ScNaNbVO7 (P1)

This crystal was modelled from ScAgV2O7 (C2) by replacing Ag by Na, then replacing 50% of the V by Nb in an ordered pattern.

The geometry is from HSE06 (VASP, 520 eV cutoff). Single-point runs followed with local-orbital LDA+U (SIESTA; U = 3.5 eV on V 3d). Values from r2SCAN (VASP) follow a separate relaxation.

Computing times, on virtual CPUs of a shared Intel Xeon server
Method | k-points | One run
HSE06 (VASP) | 3×3×3 | not given
r2SCAN (VASP) | 5×5×5 | not given
LDA+U (SIESTA) | 5×5×5 | 2.6 min on 4 CPUs
mBJ (VASP) | 5×5×5 | not given
DSH (VASP) | 3×3×3 | not given
HSE06+BSE (VASP) | 4×4×5 | not given
One run is the wall time to compute the 11-atom cell from scratch, at fixed geometry with those k-points, plus any analysis of its bands, orbitals and charges, which differs between methods. One run of DSH (VASP) leaves out the run for its permittivity. Semilocal runs correct the energies, forces and stresses of HSE06 (VASP) for a coarse k-mesh, and a single run's time leaves them out. The time of a method with +BSE in its name includes its semilocal bands and screening, but not the run whose gap it borrows.

The HSE06 k-mesh is coarse, which can put its gap about 0.05 eV off.

The crystal is triclinic (P1). Its primitive cell in extended XYZ format, in Å:
11
Lattice="3.4175 -4.4757 0.0233 3.4227 4.4799 -0.0231 -1.1456 -0.0259 5.0131" pbc="T T T"
O 2.791 -2.455 2.298
O 3.532 2.509 1.615
O 1.758 2.462 3.744
O 4.516 -0.445 1.137
O 1.428 -0.523 3.714
O 4.193 1.333 4.06
O 1.603 0.977 0.916
Sc 3.433 0.92 0.016
Nb 4.667 -2.047 2.01
V 1.251 -2.003 2.957
Na 3.298 4.324 0.065

At 0 K, the machine-learned potential PET-OMat-S finds no imaginary vibration in a supercell of 22 atoms. Its HSE06 energy of mixing from ScNaV2O7 and ScNaNb2O7 in the C2 structure is +9 meV/atom.

Property | HSE06 | r2SCAN | LDA+U
Band gap (eV) | 4.82 | 3.51 | 3.39
Formation energy (eV/atom) | −2.863 | −2.975 | n/a
Volume per atom (Å³) | 13.96 | 13.92 | n/a
Harmonic-mean hole mass (m_e) | n/a | 2.77 | 2.75

In HSE06 the gap is indirect. The hybrid DSH in the program VASP disagrees on the band gap, giving 6.33 eV. TASK in the program GPAW has no result, as it didn't converge within the allowed steps. Excitons were added by the Bethe-Salpeter equation (HSE06+BSE, in VASP), on PBEsol bands moved rigidly to the gap of HSE06. In tests, such excitons' binding energies lay up to 35% above those of published calculations. The ions are held still. In a polar crystal their screening weakens the real binding, at times severalfold if it is well under 1 eV. The equation's k-mesh and limited bands can put its refractive index 5% off, or 10% near the absorption edge. HSE06's gap is often 1 to 3 eV too narrow in a wide-gap crystal, and about 1 eV in a thin film, which puts the excitons too low by as much, and an index up to 15% too high. In HSE06+BSE, the lowest direct exciton's binding energy is 1.69 eV, the lowest bright exciton's energy is 3.69 eV and the mean refractive index at 589 nm is 2.12. The binding energy counts from the smallest direct gap, and that exciton is dark or weak.